Relaxed structures: Be4B

Films of Be4B with (100) faces were cut to different thicknesses. Each has the bulk's composition, and bare surfaces. The in-plane lattice was held at the bulk's, and all atoms relaxed.

Be4B (P4/nmm), relaxed in BEEF-vdW (VASP):
{"group": "P4/nmm", "origin": 2, "cell": {"a": 3.345, "c": 7.042}, "sites": [["B", "2c", 0.25, 0.25, 0.8322], ["Be", "2a", 0.25, 0.75, 0], ["Be", "2c", 0.25, 0.25, 0.5183], ["Be", "4f", 0.25, 0.75, 0.3037]]}

Be4B (P4/nmm), relaxed in r2SCAN+D3(BJ) (our DFT code):
{"group": "P4/nmm", "origin": 2, "cell": {"a": 3.319, "c": 6.974}, "sites": [["B", "2c", 0.25, 0.25, 0.8314], ["Be", "2a", 0.25, 0.75, 0], ["Be", "2c", 0.25, 0.25, 0.5191], ["Be", "4f", 0.25, 0.75, 0.3045]]}

The (100) surface of Be4B (P4/nmm), 5.0 Å film, relaxed in r2SCAN (our DFT code):
15
Lattice="3.3448 0 0 0 7.0204 0 0 0 16.3325" pbc="T T F"
Be 1.672 4.854 6.238
Be 0 3.734 6.54
B 0 5.712 6.455
Be 1.672 2.247 6.572
Be 1.672 6.802 6.747
Be 0 0.048 8.166
B 1.672 1.158 8.166
Be 0 2.185 8.166
Be 1.672 3.537 8.166
Be 0 4.997 8.166
Be 1.672 6.802 9.585
Be 1.672 2.247 9.761
Be 0 3.734 9.793
B 0 5.712 9.878
Be 1.672 4.854 10.094

The (100) surface of Be4B (P4/nmm), 5.0 Å film, relaxed in PBEsol (our DFT code):
15
Lattice="3.3327 0 0 0 7.0021 0 0 0 16.3325" pbc="T T F"
Be 1.666 4.842 6.252
Be 0 3.723 6.543
B 0 5.7 6.456
Be 1.666 2.226 6.558
Be 1.666 6.795 6.751
Be 0 0.054 8.166
B 1.666 1.165 8.166
Be 0 2.175 8.166
Be 1.666 3.513 8.166
Be 0 4.994 8.166
Be 1.666 6.795 9.581
Be 1.666 2.226 9.774
Be 0 3.723 9.789
B 0 5.7 9.877
Be 1.666 4.842 10.08

The (100) surface of Be4B (P4/nmm), 5.0 Å film, relaxed in BEEF-vdW (VASP):
15
Lattice="3.3449 0 0 0 7.041 0 0 0 16.3325" pbc="T T F"
Be 1.672 4.867 6.223
B 0 5.726 6.439
Be 0 3.739 6.538
Be 1.672 2.25 6.575
Be 1.672 6.817 6.751
Be 0 0.052 8.166
B 1.672 1.151 8.166
Be 0 2.19 8.166
Be 1.672 3.574 8.166
Be 0 5.027 8.166
Be 1.672 6.817 9.581
Be 1.672 2.25 9.758
Be 0 3.739 9.795
B 0 5.726 9.893
Be 1.672 4.867 10.109

The (100) surface of Be4B (P4/nmm), 5.0 Å film, relaxed in r2SCAN+D3(BJ) (our DFT code):
15
Lattice="3.3185 0 0 0 6.9775 0 0 0 16.3325" pbc="T T F"
Be 1.659 4.826 6.251
Be 0 3.707 6.533
B 0 5.686 6.46
Be 1.659 2.224 6.555
Be 1.659 6.775 6.738
Be 0 0.045 8.166
B 1.659 1.164 8.166
Be 0 2.17 8.166
Be 1.659 3.491 8.166
Be 0 4.957 8.166
Be 1.659 6.775 9.594
Be 1.659 2.224 9.778
Be 0 3.707 9.799
B 0 5.686 9.872
Be 1.659 4.826 10.082

The (100) surface of Be4B (P4/nmm), 6.7 Å film, relaxed in r2SCAN (our DFT code):
20
Lattice="3.3448 0 0 0 7.0204 0 0 0 17.9987" pbc="T T F"
Be 1.672 4.894 6.305
Be 1.672 2.325 6.444
Be 0 3.771 6.525
B 0 5.762 6.559
Be 1.672 6.87 6.681
B 1.672 1.225 8.039
Be 0 2.182 8.006
Be 0 0.042 8.151
Be 1.672 3.414 8.155
Be 0 4.93 8.261
Be 1.672 2.091 9.738
Be 0 3.606 9.844
Be 1.672 6.978 9.848
Be 1.672 4.838 9.993
B 0 5.796 9.96
Be 0 0.15 11.318
B 1.672 1.258 11.439
Be 1.672 3.249 11.474
Be 0 4.696 11.555
Be 0 2.127 11.693

The (100) surface of Be4B (P4/nmm), 6.7 Å film, relaxed in PBEsol (our DFT code):
20
Lattice="3.3327 0 0 0 7.0021 0 0 0 17.9987" pbc="T T F"
Be 1.666 4.874 6.338
Be 1.666 2.292 6.45
Be 0 3.747 6.525
B 0 5.745 6.562
Be 1.666 6.855 6.691
Be 0 2.169 8.017
B 1.666 1.218 8.056
Be 1.666 3.402 8.149
Be 0 0.035 8.17
Be 0 4.909 8.256
Be 1.666 2.093 9.743
Be 0 3.6 9.849
Be 1.666 6.968 9.829
B 0 5.785 9.943
Be 1.666 4.833 9.982
Be 0 0.147 11.308
B 1.666 1.257 11.437
Be 1.666 3.255 11.474
Be 0 4.71 11.549
Be 0 2.128 11.66

The (100) surface of Be4B (P4/nmm), 6.7 Å film, relaxed in BEEF-vdW (VASP):
20
Lattice="3.3449 0 0 0 7.041 0 0 0 17.9987" pbc="T T F"
Be 1.672 4.904 6.303
Be 1.672 2.318 6.443
Be 0 3.769 6.517
B 0 5.777 6.548
Be 1.672 6.886 6.678
B 1.672 1.217 8.041
Be 0 2.183 8.018
Be 0 0.035 8.165
Be 1.672 3.434 8.155
Be 0 4.943 8.259
Be 1.672 2.098 9.739
Be 0 3.607 9.843
Be 1.672 7.006 9.833
Be 1.672 4.858 9.981
B 0 5.824 9.957
Be 0 0.155 11.321
B 1.672 1.264 11.45
Be 1.672 3.272 11.482
Be 0 4.723 11.556
Be 0 2.137 11.695

The (100) surface of Be4B (P4/nmm), 6.7 Å film, relaxed in r2SCAN+D3(BJ) (our DFT code):
20
Lattice="3.3185 0 0 0 6.9775 0 0 0 17.9987" pbc="T T F"
Be 1.659 4.861 6.31
Be 1.659 2.295 6.453
Be 0 3.739 6.531
B 0 5.727 6.563
Be 1.659 6.83 6.689
Be 0 2.168 8.02
B 1.659 1.213 8.051
Be 0 0.038 8.163
Be 1.659 3.393 8.153
Be 0 4.893 8.26
Be 1.659 2.084 9.739
Be 0 3.585 9.846
Be 1.659 6.939 9.836
B 0 5.764 9.948
Be 1.659 4.809 9.979
Be 0 0.147 11.31
B 1.659 1.25 11.435
Be 1.659 3.239 11.468
Be 0 4.682 11.546
Be 0 2.116 11.689

The (100) surface of Be4B (P4/nmm), 8.3 Å film, relaxed in r2SCAN (our DFT code):
25
Lattice="3.3448 0 0 0 7.0204 0 0 0 19.6649" pbc="T T F"
Be 1.672 4.865 6.308
Be 1.672 2.308 6.454
Be 0 3.738 6.455
B 0 5.732 6.508
Be 1.672 6.841 6.679
Be 0 2.156 7.969
Be 0 0.012 8.148
B 1.672 1.217 8.09
Be 1.672 3.393 8.169
Be 0 4.892 8.198
Be 1.672 2.094 9.832
Be 0 3.642 9.832
Be 1.672 4.866 9.832
B 0 5.826 9.832
Be 1.672 6.99 9.832
Be 0 0.012 11.517
Be 1.672 3.393 11.496
Be 0 4.892 11.467
B 1.672 1.217 11.575
Be 0 2.156 11.696
Be 1.672 6.841 12.986
Be 1.672 2.308 13.211
Be 0 3.738 13.21
B 0 5.732 13.157
Be 1.672 4.865 13.357

The (100) surface of Be4B (P4/nmm), 8.3 Å film, relaxed in PBEsol (our DFT code):
25
Lattice="3.3327 0 0 0 7.0021 0 0 0 19.6649" pbc="T T F"
Be 1.666 4.852 6.337
Be 1.666 2.279 6.458
Be 0 3.721 6.46
B 0 5.719 6.515
Be 1.666 6.835 6.688
Be 0 2.149 7.984
B 1.666 1.216 8.102
Be 0 0.013 8.162
Be 1.666 3.385 8.161
Be 0 4.883 8.2
Be 1.666 2.097 9.832
Be 0 3.633 9.832
Be 1.666 4.857 9.832
B 0 5.81 9.832
Be 1.666 6.979 9.832
Be 0 0.013 11.503
Be 1.666 3.385 11.504
Be 0 4.883 11.465
B 1.666 1.216 11.563
Be 0 2.149 11.681
Be 1.666 6.835 12.977
Be 1.666 2.279 13.207
Be 0 3.721 13.205
B 0 5.719 13.15
Be 1.666 4.852 13.328

The (100) surface of Be4B (P4/nmm), 8.3 Å film, relaxed in BEEF-vdW (VASP):
25
Lattice="3.3449 0 0 0 7.041 0 0 0 19.6649" pbc="T T F"
Be 1.672 4.879 6.306
Be 1.672 2.308 6.449
Be 0 3.741 6.444
B 0 5.751 6.497
Be 1.672 6.861 6.677
Be 0 2.161 7.977
B 1.672 1.216 8.089
Be 0 0.012 8.155
Be 1.672 3.413 8.169
Be 0 4.91 8.197
Be 1.672 2.097 9.832
Be 0 3.644 9.832
Be 1.672 4.888 9.832
B 0 5.854 9.832
Be 1.672 7.015 9.832
Be 0 0.012 11.51
Be 1.672 3.413 11.496
Be 0 4.91 11.468
B 1.672 1.216 11.576
Be 0 2.161 11.688
Be 1.672 6.861 12.988
Be 1.672 2.308 13.216
Be 0 3.741 13.22
B 0 5.751 13.168
Be 1.672 4.879 13.359

The (100) surface of Be4B (P4/nmm), 8.3 Å film, relaxed in r2SCAN+D3(BJ) (our DFT code):
25
Lattice="3.3185 0 0 0 6.9775 0 0 0 19.6649" pbc="T T F"
Be 1.659 4.835 6.319
Be 1.659 2.279 6.465
Be 0 3.708 6.47
B 0 5.701 6.519
Be 1.659 6.806 6.691
Be 0 2.145 7.994
B 1.659 1.209 8.104
Be 0 0.013 8.163
Be 1.659 3.375 8.168
Be 0 4.863 8.204
Be 1.659 2.091 9.832
Be 0 3.619 9.832
Be 1.659 4.835 9.832
B 0 5.79 9.832
Be 1.659 6.95 9.832
Be 0 0.013 11.502
Be 1.659 3.375 11.497
Be 0 4.863 11.461
B 1.659 1.209 11.561
Be 0 2.145 11.671
Be 1.659 6.806 12.974
B 0 5.701 13.146
Be 1.659 2.279 13.199
Be 0 3.708 13.195
Be 1.659 4.835 13.346

The (100) surface of Be4B (P4/nmm), 10.0 Å film, relaxed in r2SCAN (our DFT code):
30
Lattice="3.3448 0 0 0 7.0204 0 0 0 21.3311" pbc="T T F"
Be 1.672 4.894 6.303
Be 1.672 2.322 6.428
Be 0 3.764 6.49
B 0 5.757 6.529
Be 1.672 6.872 6.67
Be 0 2.164 7.957
Be 0 0.029 8.143
B 1.672 1.23 8.064
Be 1.672 3.417 8.137
Be 0 4.925 8.223
Be 1.672 2.133 9.796
Be 0 3.658 9.818
Be 1.672 7.013 9.817
Be 1.672 4.875 9.856
B 0 5.832 9.878
Be 0 0.007 11.514
B 1.672 1.188 11.453
Be 0 2.145 11.475
Be 1.672 3.363 11.513
Be 0 4.888 11.535
Be 1.672 2.095 13.108
Be 0 3.603 13.194
Be 1.672 6.992 13.188
B 0 5.79 13.267
Be 1.672 4.857 13.374
Be 0 0.148 14.661
B 1.672 1.264 14.802
Be 1.672 3.257 14.841
Be 0 4.699 14.903
Be 0 2.126 15.028

The (100) surface of Be4B (P4/nmm), 10.0 Å film, relaxed in PBEsol (our DFT code):
30
Lattice="3.3327 0 0 0 7.0021 0 0 0 21.3311" pbc="T T F"
Be 1.666 4.877 6.334
Be 1.666 2.292 6.441
Be 0 3.744 6.498
B 0 5.74 6.539
Be 1.666 6.859 6.685
Be 0 2.154 7.975
B 1.666 1.225 8.082
Be 1.666 3.405 8.14
Be 0 0.026 8.163
Be 0 4.909 8.227
Be 1.666 2.125 9.801
Be 0 3.646 9.822
Be 1.666 6.996 9.816
Be 1.666 4.866 9.857
B 0 5.817 9.877
Be 0 0.006 11.515
B 1.666 1.186 11.454
Be 0 2.137 11.474
Be 1.666 3.356 11.509
Be 0 4.877 11.53
Be 1.666 2.093 13.104
Be 0 3.597 13.191
B 0 5.777 13.25
Be 1.666 6.977 13.168
Be 1.666 4.848 13.356
Be 0 0.144 14.646
B 1.666 1.262 14.792
Be 1.666 3.258 14.834
Be 0 4.71 14.89
Be 0 2.125 14.997

The (100) surface of Be4B (P4/nmm), 10.0 Å film, relaxed in BEEF-vdW (VASP):
30
Lattice="3.3449 0 0 0 7.041 0 0 0 21.3311" pbc="T T F"
Be 1.672 4.906 6.299
Be 1.672 2.316 6.426
Be 0 3.763 6.482
B 0 5.772 6.519
Be 1.672 6.89 6.668
Be 0 2.168 7.971
B 1.672 1.225 8.064
Be 1.672 3.434 8.137
Be 0 0.025 8.153
Be 0 4.94 8.222
Be 1.672 2.133 9.796
Be 0 3.659 9.819
Be 1.672 7.035 9.812
Be 1.672 4.896 9.855
B 0 5.858 9.877
Be 0 0.006 11.519
B 1.672 1.183 11.454
Be 0 2.145 11.476
Be 1.672 3.382 11.512
Be 0 4.908 11.535
Be 1.672 2.101 13.109
Be 0 3.607 13.194
Be 1.672 7.016 13.178
B 0 5.816 13.267
Be 1.672 4.873 13.36
Be 0 0.151 14.663
B 1.672 1.269 14.812
Be 1.672 3.278 14.849
Be 0 4.725 14.905
Be 0 2.135 15.033

The (100) surface of Be4B (P4/nmm), 10.0 Å film, relaxed in r2SCAN+D3(BJ) (our DFT code):
30
Lattice="3.3185 0 0 0 6.9775 0 0 0 21.3311" pbc="T T F"
Be 1.659 4.862 6.32
Be 1.659 2.292 6.449
Be 0 3.732 6.51
B 0 5.723 6.545
Be 1.659 6.834 6.687
Be 0 2.152 7.993
B 1.659 1.219 8.084
Be 1.659 3.397 8.148
Be 0 0.027 8.164
Be 0 4.893 8.234
Be 1.659 2.123 9.802
Be 0 3.633 9.823
Be 1.659 6.971 9.822
Be 1.659 4.845 9.863
B 0 5.797 9.881
Be 0 0.007 11.51
B 1.659 1.18 11.45
Be 0 2.133 11.468
Be 1.659 3.344 11.508
Be 0 4.855 11.529
Be 1.659 2.084 13.098
Be 0 3.581 13.183
B 0 5.759 13.247
Be 1.659 6.95 13.167
Be 1.659 4.826 13.339
Be 0 0.144 14.644
B 1.659 1.255 14.786
Be 1.659 3.245 14.821
Be 0 4.685 14.882
Be 0 2.116 15.011
